Computed properties of Ba3ZrPb2O9 (P4/mmm)

Ba3ZrPb2O9 was modelled from Ba3ZrTi2O9 (P4/mmm; itself made from BaTiO3 by substitution) by replacing Ti by Pb.

PBEsol: plane-wave DFT, gave the structure
MACE-MPA-0: machine-learned potential, relaxed for itself

Computing times, on virtual CPUs of a shared Intel Xeon (Granite Rapids) server
Method | k-points | One run
PBEsol | 8×8×3 | 34 s on 1 CPU
r2SCAN | 8×8×3 | 54 s on 1 CPU
MACE-MPA-0 | n/a | under 1 s on 1 CPU
One run is the wall time to compute the 15-atom cell from scratch, at fixed geometry with those k-points, plus any analysis of its bands, orbitals and charges, which differs between methods.

The density of states is a broadened average over interpolated bands, and can be 20% or more from the value at the Fermi level itself. The orbitals' densities at the program's own Fermi level add up to more than the PBEsol density of states. Two such values in three are over 10% too low, and some by half.

Formation energy (eV/atom): PBEsol gives −2.294, MACE-MPA-0 gives −2.346
Volume per atom (Å³): PBEsol gives 15.28, MACE-MPA-0 gives 16.11
Bulk modulus (GPa): MACE-MPA-0 gives 113
Density of states within 0.4 eV of E_F (states/eV per atom): PBEsol gives 0.05
Highest phonon at Γ (cm⁻¹): PBEsol gives 672, MACE-MPA-0 gives 638

It has no band gap in PBEsol, and the states at the Fermi level are mainly O p and Pb s.

At 0 K, PBEsol finds no imaginary vibration at the zone centre, though MACE-MPA-0 finds it unstable, with imaginary vibration in a supercell of 60 atoms (down to 144i cm⁻¹).

data_Ba3ZrPb2O9
_symmetry_space_group_name_H-M 'P4/mmm'
_symmetry_Int_Tables_number 123
_cell_length_a 4.247
_cell_length_b 4.247
_cell_length_c 12.706
_cell_angle_alpha 90
_cell_angle_beta 90
_cell_angle_gamma 90
loop_
_atom_site_label
_atom_site_fract_x
_atom_site_fract_y
_atom_site_fract_z
O1 0 0.5 0.33
O2 0 0 0.1615
O3 0 0.5 0
O4 0 0 0.5
Pb1 0 0 0.3309
Zr1 0 0 0
Ba1 0.5 0.5 0.1643
Ba2 0.5 0.5 0.5